Orthorhombic Hf3Nb3N4O6 from first principles

This crystal was derived from Zr3Ti3N4O6 (Amm2; itself made from Ti3N2O3 by substitution) by replacing Ti by Nb, then replacing Zr by Hf.

r2SCAN: meta-GGA DFT (VASP), gave the structure
HSE06: hybrid DFT (VASP), at the r2SCAN geometry

Computing times, on virtual CPUs of a shared Intel Xeon server
Method | k-points | One run
r2SCAN (VASP) | 3×8×8 | not given
r2SCAN (GPAW) | 3×8×8 | 16 min on 8 CPUs
MS-B86bl (VASP) | 3×8×8 | not given
HSE06 (VASP) | 4×8×8 | not given
PBEsol+DMFT (w2dynamics) | 10×10×4 | not given
One run is the wall time to compute the 16-atom cell from scratch, at fixed geometry with those k-points, plus any analysis of its bands, orbitals and charges, which differs between methods. HSE06 (VASP) takes its exact exchange from every second k-point along each axis. DMFT's k-points and times are for primitive cells, which can have fewer atoms, and one run covers its bands and all the iterations of its loop.

A machine-learned potential finds that this structure, once disturbed, distorts and gains at least 15 meV per atom. HSE06 tends to make a metal's bands too wide and its moments too large, so a GGA is often nearer to measurement. The density of states is a broadened average over interpolated bands, and can be 20% or more from the value at the Fermi level itself. A review of the runs doubts the density of states, as the average over energy may be far from the value at the Fermi level itself, and can even change the other way.

The crystal is orthorhombic, Amm2 (No. 38), with a = 10.446 Å, b = 4.018 Å, c = 10.196 Å. Its sites are N 4c (0.3227, 0, 0.3075), 4c (0.1739, 0, 0.6933); O 2a (0, 0, 0.2423), 4c (0.3685, 0, 0.0416), 4c (0.1351, 0, 0.9507), 2b (1/2, 0, 0.7900); Nb 2b (1/2, 0, 0.2023), 4c (0.3123, 0, 0.8491); Hf 4c (0.1952, 0, 0.1393), 2a (0, 0, 0.8024).

Property | Method and value
Formation energy (eV/atom) | r2SCAN gives −2.496
Volume per atom (Å³) | r2SCAN gives 13.37
Density of states within 0.4 eV of E_F (states/eV per atom) | r2SCAN gives 0.27, HSE06 gives 0.18

It has no band gap in r2SCAN, and the states at the Fermi level are mainly Nb d. It has none in HSE06 either. The machine-learned potential SevenNet-0 has no result, as it relaxes the crystal to another structure. Dynamical mean-field theory (PBEsol+DMFT in w2dynamics; U = 3.1 eV and J = 0.48 eV on Nb d; a static U of 6 eV on N p and 8 eV on O p) describes the paramagnet at 600 K. Such results depend on U and J, and some true Mott insulators stay metals. The paramagnet is a Fermi liquid. It has a mass enhancement of 1.2 and no large unscreened d moment.